Relaxed structures: B3N2As

In B3N2As, every As atom was replaced by P or Sb. Each began in the structure of B3N2As, and the atoms and the lattice relaxed within its symmetry.

B3N2Sb (Imm2), held on the lattice of B3N2As, relaxed in PBE (VASP):
{"group": "Imm2", "cell": {"a": 2.859, "b": 8.62, "c": 4.045}, "sites": [["B", "2a", 0, 0, 0.8759], ["B", "4d", 0, 0.2958, 0.0504], ["N", "4d", 0, 0.1785, 0.7574], ["Sb", "2b", 0, 0.5, 0.7584]]}
